Relaxed structures: CoN

A uniaxial stress strained CoN along [110]. Positive strain is tensile. The atoms and the rest of the lattice relaxed, so that the only stress is the imposed one.

CoN (F-43m), relaxed in optB88-vdW (VASP):
{"group": "F-43m", "cell": {"a": 4.251}, "sites": [["Co", "4a", 0, 0, 0], ["N", "4c", 0.25, 0.25, 0.25]]}

CoN (F-43m), -1.5% uniaxial strain along [110], relaxed in r2SCAN (our DFT code):
{"group": "Imm2", "cell": {"a": 2.935, "b": 2.99, "c": 4.251}, "sites": [["Co", "2a", 0, 0, 0.9988], ["N", "2b", 0, 0.5, 0.7512]]}

CoN (F-43m), -1.5% uniaxial strain along [110], relaxed in PBEsol (our DFT code):
{"group": "Imm2", "cell": {"a": 2.923, "b": 2.977, "c": 4.235}, "sites": [["Co", "2a", 0, 0, 0.9987], ["N", "2b", 0, 0.5, 0.7513]]}

CoN (F-43m), -1.5% uniaxial strain along [110], relaxed in TM (VASP):
{"group": "Imm2", "cell": {"a": 2.94, "b": 2.995, "c": 4.261}, "sites": [["Co", "2a", 0, 0, 0.9986], ["N", "2b", 0, 0.5, 0.7514]]}

CoN (F-43m), -1.5% uniaxial strain along [110], relaxed in HSE06 (our DFT code):
{"group": "Imm2", "cell": {"a": 2.922, "b": 2.974, "c": 4.25}, "sites": [["Co", "2a", 0, 0, 0.0008], ["N", "2b", 0, 0.5, 0.2492]]}

CoN (F-43m), -1.5% uniaxial strain along [110], relaxed in LDA (CP2K):
{"group": "Imm2", "cell": {"a": 2.902, "b": 2.953, "c": 4.205}, "sites": [["Co", "2a", 0, 0, 0.9987], ["N", "2b", 0, 0.5, 0.7513]]}

CoN (F-43m), -3% uniaxial strain along [110], relaxed in r2SCAN (our DFT code):
{"group": "Imm2", "cell": {"a": 2.891, "b": 2.999, "c": 4.289}, "sites": [["Co", "2a", 0, 0, 0.9977], ["N", "2b", 0, 0.5, 0.7523]]}

CoN (F-43m), -3% uniaxial strain along [110], relaxed in PBEsol (our DFT code):
{"group": "Imm2", "cell": {"a": 2.879, "b": 2.985, "c": 4.275}, "sites": [["Co", "2a", 0, 0, 0.0025], ["N", "2b", 0, 0.5, 0.2475]]}

CoN (F-43m), -3% uniaxial strain along [110], relaxed in TM (VASP):
{"group": "Imm2", "cell": {"a": 2.896, "b": 3.005, "c": 4.301}, "sites": [["Co", "2a", 0, 0, 0.9973], ["N", "2b", 0, 0.5, 0.7527]]}

CoN (F-43m), -3% uniaxial strain along [110], relaxed in HSE06 (our DFT code):
{"group": "Imm2", "cell": {"a": 2.877, "b": 2.986, "c": 4.292}, "sites": [["Co", "2a", 0, 0, 0.0017], ["N", "2b", 0, 0.5, 0.2483]]}

CoN (F-43m), -3% uniaxial strain along [110], relaxed in LDA (CP2K):
{"group": "Imm2", "cell": {"a": 2.857, "b": 2.96, "c": 4.246}, "sites": [["Co", "2a", 0, 0, 0.0025], ["N", "2b", 0, 0.5, 0.2475]]}

CoN (F-43m), -4.5% uniaxial strain along [110], relaxed in r2SCAN (our DFT code):
{"group": "Imm2", "cell": {"a": 2.846, "b": 3.006, "c": 4.329}, "sites": [["Co", "2a", 0, 0, 0.9966], ["N", "2b", 0, 0.5, 0.7534]]}

CoN (F-43m), -4.5% uniaxial strain along [110], relaxed in PBEsol (our DFT code):
{"group": "Imm2", "cell": {"a": 2.834, "b": 2.991, "c": 4.317}, "sites": [["Co", "2a", 0, 0, 0.9964], ["N", "2b", 0, 0.5, 0.7536]]}

CoN (F-43m), -4.5% uniaxial strain along [110], relaxed in optB88-vdW (VASP):
{"group": "Imm2", "cell": {"a": 2.87, "b": 3.028, "c": 4.372}, "sites": [["Co", "2a", 0, 0, 0.0035], ["N", "2b", 0, 0.5, 0.2465]]}

CoN (F-43m), -4.5% uniaxial strain along [110], relaxed in TM (VASP):
{"group": "Imm2", "cell": {"a": 2.851, "b": 3.013, "c": 4.343}, "sites": [["Co", "2a", 0, 0, 0.9961], ["N", "2b", 0, 0.5, 0.7539]]}

CoN (F-43m), -4.5% uniaxial strain along [110], relaxed in HSE06 (our DFT code):
{"group": "Imm2", "cell": {"a": 2.833, "b": 2.958, "c": 4.388}, "sites": [["Co", "2a", 0, 0, 0.0019], ["N", "2b", 0, 0.5, 0.2481]]}

CoN (F-43m), -4.5% uniaxial strain along [110], relaxed in LDA (CP2K):
{"group": "Imm2", "cell": {"a": 2.813, "b": 2.965, "c": 4.29}, "sites": [["Co", "2a", 0, 0, 0.9963], ["N", "2b", 0, 0.5, 0.7537]]}

CoN (F-43m), -4.5% uniaxial strain along [110], other dimensions held, relaxed in r2SCAN (our DFT code):
{"group": "Imm2", "cell": {"a": 2.846, "b": 2.98, "c": 4.214}, "sites": [["Co", "2a", 0, 0, 0.0034], ["N", "2b", 0, 0.5, 0.2466]]}

CoN (F-43m), -4.5% uniaxial strain along [110], other dimensions held, relaxed in PBEsol (our DFT code):
{"group": "Imm2", "cell": {"a": 2.834, "b": 2.968, "c": 4.197}, "sites": [["Co", "2a", 0, 0, 0.9964], ["N", "2b", 0, 0.5, 0.7536]]}

CoN (F-43m), -4.5% uniaxial strain along [110], other dimensions held, relaxed in TM (VASP):
{"group": "Imm2", "cell": {"a": 2.851, "b": 2.985, "c": 4.222}, "sites": [["Co", "2a", 0, 0, 0.9962], ["N", "2b", 0, 0.5, 0.7538]]}

CoN (F-43m), -4.5% uniaxial strain along [110], other dimensions held, relaxed in HSE06 (our DFT code):
{"group": "Imm2", "cell": {"a": 2.833, "b": 2.966, "c": 4.195}, "sites": [["Co", "2a", 0, 0, 0.9972], ["N", "2b", 0, 0.5, 0.7528]]}

CoN (F-43m), -4.5% uniaxial strain along [110], other dimensions held, relaxed in LDA (CP2K):
{"group": "Imm2", "cell": {"a": 2.813, "b": 2.946, "c": 4.166}, "sites": [["Co", "2a", 0, 0, 0.9963], ["N", "2b", 0, 0.5, 0.7537]]}
